Relaxed structures: SiGe

One point defect at a time was put into SiGe: Ge vacancy; Si vacancy. The perfect cell has 32 atoms. Its lattice was held, and the atoms relaxed.

A neutral Ge vacancy in SiGe (F-43m), 32-atom cell, spin-polarized, relaxed in r2SCAN (VASP):
{"group": "I-43m", "cell": {"a": 11.087}, "sites": [["Ge", "6b", 0, 0, 0.5], ["Ge", "24g", 0.0001, 0.2474, 0.7526], ["Si", "8c", 0.1172, 0.1172, 0.1172], ["Si", "24g", 0.1254, 0.374, 0.374]]}

A neutral Ge vacancy in SiGe (F-43m), 32-atom cell, spin-polarized, relaxed in PBE (GPAW) (doubtful):
{"group": "I-43m", "cell": {"a": 11.226}, "sites": [["Ge", "6b", 0, 0, 0.5], ["Ge", "24g", 0.0007, 0.2469, 0.2469], ["Si", "8c", 0.1152, 0.1152, 0.1152], ["Si", "24g", 0.126, 0.126, 0.626]]}

A neutral Si vacancy in SiGe (F-43m), 32-atom cell, relaxed in r2SCAN (VASP):
{"group": "I-43m", "cell": {"a": 11.087}, "sites": [["Ge", "8c", 0.1201, 0.1201, 0.8799], ["Ge", "24g", 0.1256, 0.1256, 0.3744], ["Si", "6b", 0, 0, 0.5], ["Si", "24g", 0.0001, 0.248, 0.752]]}

A neutral Si vacancy in SiGe (F-43m), 32-atom cell, relaxed in PBE (GPAW):
{"group": "I-43m", "cell": {"a": 11.226}, "sites": [["Ge", "8c", 0.1185, 0.1185, 0.8815], ["Ge", "24g", 0.1257, 0.1257, 0.3741], ["Si", "6b", 0, 0, 0.5], ["Si", "24g", 0.0004, 0.2478, 0.7522]]}
